Relaxed structures: Mg4CuZn

Films of Mg4CuZn with (100) faces were cut to different thicknesses. Each has the bulk's composition, and bare surfaces. The in-plane lattice was held at the bulk's, and all atoms relaxed.

Mg4CuZn (I422), relaxed in PBEsol:
{"group": "I422", "cell": {"a": 6.558, "c": 5.128}, "sites": [["Cu", "2a", 0, 0, 0], ["Mg", "8j", 0.1635, 0.3365, 0.25], ["Zn", "2b", 0, 0, 0.5]]}

Mg4CuZn (I422), relaxed in r2SCAN+D3(BJ):
{"group": "I422", "cell": {"a": 6.509, "c": 5.11}, "sites": [["Cu", "2a", 0, 0, 0], ["Mg", "8j", 0.1634, 0.3366, 0.25], ["Zn", "2b", 0, 0, 0.5]]}

The (100) surface of Mg4CuZn (I422), 6.5 Å film, relaxed in r2SCAN:
12
Lattice="6.5674 0 0 0 5.1519 0 0 0 18.4199" pbc="T T F"
Mg 5.451 1.415 6.619
Mg 1.116 3.737 6.619
Zn 3.284 0 7.478
Cu 3.284 2.576 7.667
Mg 1.076 1.273 8.629
Mg 5.491 3.879 8.629
Mg 4.36 1.303 9.791
Mg 2.207 3.849 9.791
Cu 0 0 10.753
Zn 0 2.576 10.942
Mg 2.168 1.161 11.801
Mg 4.4 3.991 11.801

The (100) surface of Mg4CuZn (I422), 6.5 Å film, relaxed in PBEsol:
12
Lattice="6.5585 0 0 0 5.1269 0 0 0 18.4199" pbc="T T F"
Mg 5.431 1.418 6.603
Mg 1.128 3.709 6.603
Zn 3.279 0 7.492
Cu 3.279 2.563 7.685
Mg 1.072 1.264 8.614
Mg 5.486 3.863 8.614
Mg 4.352 1.299 9.806
Mg 2.207 3.828 9.806
Cu 0 0 10.735
Zn 0 2.563 10.928
Mg 2.152 1.146 11.817
Mg 4.407 3.981 11.817

The (100) surface of Mg4CuZn (I422), 6.5 Å film, relaxed in r2SCAN+D3(BJ):
12
Lattice="6.5094 0 0 0 5.1091 0 0 0 18.4199" pbc="T T F"
Mg 5.411 1.395 6.607
Mg 1.098 3.714 6.607
Zn 3.255 0 7.474
Cu 3.255 2.555 7.658
Mg 1.06 1.265 8.635
Mg 5.449 3.844 8.635
Mg 4.315 1.289 9.785
Mg 2.194 3.82 9.785
Cu 0 0 10.762
Zn 0 2.555 10.946
Mg 2.157 1.16 11.813
Mg 4.353 3.949 11.813

The (100) surface of Mg4CuZn (I422), 9.8 Å film, relaxed in r2SCAN:
18
Lattice="6.5674 0 0 0 5.1519 0 0 0 21.6905" pbc="T T F"
Mg 5.458 1.403 6.587
Mg 1.11 3.749 6.587
Zn 3.284 0 7.375
Cu 3.284 2.576 7.58
Mg 1.087 1.27 8.62
Mg 5.481 3.882 8.62
Mg 4.328 1.282 9.756
Mg 2.239 3.87 9.756
Cu 0 0 10.845
Zn 0 2.576 10.845
Mg 2.239 1.282 11.934
Mg 4.328 3.87 11.934
Mg 5.481 1.27 13.07
Mg 1.087 3.882 13.07
Cu 3.284 2.576 14.11
Zn 3.284 0 14.316
Mg 1.11 1.403 15.104
Mg 5.458 3.749 15.104

The (100) surface of Mg4CuZn (I422), 9.8 Å film, relaxed in PBEsol:
18
Lattice="6.5585 0 0 0 5.1269 0 0 0 21.6905" pbc="T T F"
Mg 5.437 1.409 6.563
Mg 1.121 3.718 6.563
Zn 3.279 0 7.393
Cu 3.279 2.563 7.603
Mg 1.076 1.263 8.609
Mg 5.482 3.864 8.609
Mg 4.326 1.274 9.763
Mg 2.232 3.853 9.763
Cu 0 0 10.845
Zn 0 2.563 10.845
Mg 2.232 1.274 11.928
Mg 4.326 3.853 11.928
Mg 5.482 1.263 13.081
Mg 1.076 3.864 13.081
Cu 3.279 2.563 14.088
Zn 3.279 0 14.297
Mg 1.121 1.409 15.127
Mg 5.437 3.718 15.127

The (100) surface of Mg4CuZn (I422), 9.8 Å film, relaxed in r2SCAN+D3(BJ):
18
Lattice="6.5094 0 0 0 5.1091 0 0 0 21.6905" pbc="T T F"
Mg 5.417 1.386 6.582
Mg 1.093 3.723 6.582
Zn 3.255 0 7.391
Cu 3.255 2.555 7.593
Mg 1.068 1.261 8.631
Mg 5.441 3.848 8.631
Mg 4.286 1.27 9.763
Mg 2.223 3.839 9.763
Cu 0 0 10.845
Zn 0 2.555 10.845
Mg 2.223 1.27 11.928
Mg 4.286 3.839 11.928
Mg 5.441 1.261 13.06
Mg 1.068 3.848 13.06
Cu 3.255 2.555 14.098
Zn 3.255 0 14.299
Mg 1.093 1.386 15.109
Mg 5.417 3.723 15.109

The (100) surface of Mg4CuZn (I422), 13.1 Å film, relaxed in r2SCAN:
24
Lattice="6.5674 0 0 0 5.1519 0 0 0 24.9611" pbc="T T F"
Mg 5.452 1.4 6.636
Mg 1.115 3.752 6.636
Zn 3.284 0 7.427
Cu 3.284 2.576 7.627
Mg 1.091 1.265 8.618
Mg 5.476 3.887 8.618
Mg 4.334 1.284 9.774
Mg 2.233 3.868 9.774
Cu 0 0 10.8
Zn 0 2.576 10.803
Mg 2.21 1.289 11.931
Mg 4.358 3.863 11.931
Mg 5.494 1.287 13.03
Mg 1.074 3.865 13.03
Zn 3.284 0 14.158
Cu 3.284 2.576 14.161
Mg 1.051 1.292 15.188
Mg 5.517 3.86 15.188
Mg 4.375 1.311 16.343
Mg 2.193 3.84 16.343
Cu 0 0 17.334
Zn 0 2.576 17.535
Mg 2.169 1.176 18.325
Mg 4.399 3.976 18.325

The (100) surface of Mg4CuZn (I422), 13.1 Å film, relaxed in PBEsol:
24
Lattice="6.5585 0 0 0 5.1269 0 0 0 24.9611" pbc="T T F"
Mg 5.433 1.405 6.604
Mg 1.126 3.722 6.604
Zn 3.279 0 7.44
Cu 3.279 2.563 7.644
Mg 1.079 1.257 8.606
Mg 5.479 3.87 8.606
Mg 4.331 1.277 9.777
Mg 2.228 3.85 9.777
Cu 0 0 10.8
Zn 0 2.563 10.803
Mg 2.21 1.281 11.928
Mg 4.348 3.846 11.928
Mg 5.49 1.282 13.033
Mg 1.069 3.845 13.033
Zn 3.279 0 14.158
Cu 3.279 2.563 14.161
Mg 1.052 1.286 15.184
Mg 5.507 3.841 15.184
Mg 4.359 1.306 16.355
Mg 2.2 3.821 16.355
Cu 0 0 17.317
Zn 0 2.563 17.521
Mg 2.153 1.159 18.357
Mg 4.405 3.968 18.357

The (100) surface of Mg4CuZn (I422), 13.1 Å film, relaxed in r2SCAN+D3(BJ):
24
Lattice="6.5094 0 0 0 5.1091 0 0 0 24.9611" pbc="T T F"
Mg 5.411 1.384 6.641
Mg 1.098 3.725 6.641
Zn 3.255 0 7.448
Cu 3.255 2.555 7.644
Mg 1.073 1.256 8.639
Mg 5.436 3.853 8.639
Mg 4.292 1.272 9.788
Mg 2.217 3.837 9.788
Cu 0 0 10.816
Zn 0 2.555 10.818
Mg 2.196 1.278 11.929
Mg 4.313 3.831 11.929
Mg 5.451 1.276 13.032
Mg 1.058 3.833 13.032
Zn 3.255 0 14.143
Cu 3.255 2.555 14.145
Mg 1.038 1.282 15.173
Mg 5.472 3.827 15.173
Mg 4.328 1.299 16.322
Mg 2.181 3.811 16.322
Cu 0 0 17.317
Zn 0 2.555 17.513
Mg 2.157 1.171 18.32
Mg 4.353 3.938 18.32

The (100) surface of Mg4CuZn (I422), 16.4 Å film, relaxed in r2SCAN:
30
Lattice="6.5674 0 0 0 5.1519 0 0 0 28.2317" pbc="T T F"
Mg 5.454 1.405 6.612
Mg 1.113 3.747 6.612
Zn 3.284 0 7.399
Cu 3.284 2.576 7.604
Mg 1.091 1.263 8.611
Mg 5.476 3.889 8.611
Mg 4.334 1.285 9.755
Mg 2.233 3.867 9.755
Cu 0 0 10.811
Zn 0 2.576 10.809
Mg 2.206 1.288 11.915
Mg 4.361 3.864 11.915
Mg 5.496 1.288 13.038
Mg 1.071 3.864 13.038
Zn 3.284 0 14.116
Cu 3.284 2.576 14.116
Mg 1.071 1.288 15.194
Mg 5.496 3.864 15.194
Mg 4.361 1.288 16.317
Mg 2.206 3.864 16.317
Cu 0 0 17.421
Zn 0 2.576 17.423
Mg 2.233 1.285 18.477
Mg 4.334 3.867 18.477
Mg 5.476 1.263 19.621
Mg 1.091 3.889 19.621
Cu 3.284 2.576 20.627
Zn 3.284 0 20.832
Mg 1.113 1.405 21.62
Mg 5.454 3.747 21.62

The (100) surface of Mg4CuZn (I422), 16.4 Å film, relaxed in PBEsol:
30
Lattice="6.5585 0 0 0 5.1269 0 0 0 28.2317" pbc="T T F"
Mg 5.434 1.41 6.585
Mg 1.125 3.716 6.585
Zn 3.279 0 7.42
Cu 3.279 2.563 7.628
Mg 1.081 1.255 8.601
Mg 5.478 3.872 8.601
Mg 4.331 1.278 9.762
Mg 2.227 3.849 9.762
Cu 0 0 10.813
Zn 0 2.563 10.811
Mg 2.206 1.282 11.913
Mg 4.353 3.845 11.913
Mg 5.49 1.282 13.04
Mg 1.069 3.845 13.04
Zn 3.279 0 14.116
Cu 3.279 2.563 14.116
Mg 1.069 1.282 15.192
Mg 5.49 3.845 15.192
Mg 4.353 1.282 16.319
Mg 2.206 3.845 16.319
Cu 0 0 17.419
Zn 0 2.563 17.421
Mg 2.227 1.278 18.47
Mg 4.331 3.849 18.47
Mg 5.478 1.255 19.63
Mg 1.081 3.872 19.63
Cu 3.279 2.563 20.604
Zn 3.279 0 20.811
Mg 1.125 1.41 21.647
Mg 5.434 3.716 21.647

The (100) surface of Mg4CuZn (I422), 16.4 Å film, relaxed in r2SCAN+D3(BJ):
30
Lattice="6.5094 0 0 0 5.1091 0 0 0 28.2317" pbc="T T F"
Mg 5.414 1.386 6.634
Mg 1.095 3.723 6.634
Zn 3.255 0 7.437
Cu 3.255 2.555 7.637
Mg 1.075 1.255 8.648
Mg 5.434 3.855 8.648
Mg 4.292 1.273 9.786
Mg 2.217 3.836 9.786
Cu 0 0 10.839
Zn 0 2.555 10.836
Mg 2.192 1.278 11.928
Mg 4.317 3.831 11.928
Mg 5.451 1.277 13.049
Mg 1.059 3.832 13.049
Zn 3.255 0 14.116
Cu 3.255 2.555 14.116
Mg 1.059 1.277 15.183
Mg 5.451 3.832 15.183
Mg 4.317 1.278 16.304
Mg 2.192 3.831 16.304
Cu 0 0 17.393
Zn 0 2.555 17.395
Mg 2.217 1.273 18.446
Mg 4.292 3.836 18.446
Mg 5.434 1.255 19.584
Mg 1.075 3.855 19.584
Cu 3.255 2.555 20.594
Zn 3.255 0 20.794
Mg 1.095 1.386 21.598
Mg 5.414 3.723 21.598
